Relaxed structures: CuGaSe2

In CuGaSe2, every Se atom was replaced by S or Te. Each began in the structure of CuGaSe2, and the atoms and the lattice relaxed within its symmetry.

CuGaS2 (I-42d), relaxed in PBEsol (GPAW):
{"group": "I-42d", "cell": {"a": 5.31, "c": 10.551}, "sites": [["Cu", "4a", 0, 0, 0], ["Ga", "4b", 0, 0, 0.5], ["S", "8d", 0.2437, 0.75, 0.125]]}

CuGaS2 (I-42d), held on the lattice of CuGaSe2, relaxed in PBEsol (GPAW):
{"group": "I-42d", "cell": {"a": 5.591, "c": 11.113}, "sites": [["Cu", "4a", 0, 0, 0], ["Ga", "4b", 0, 0, 0.5], ["S", "8d", 0.2496, 0.75, 0.125]]}
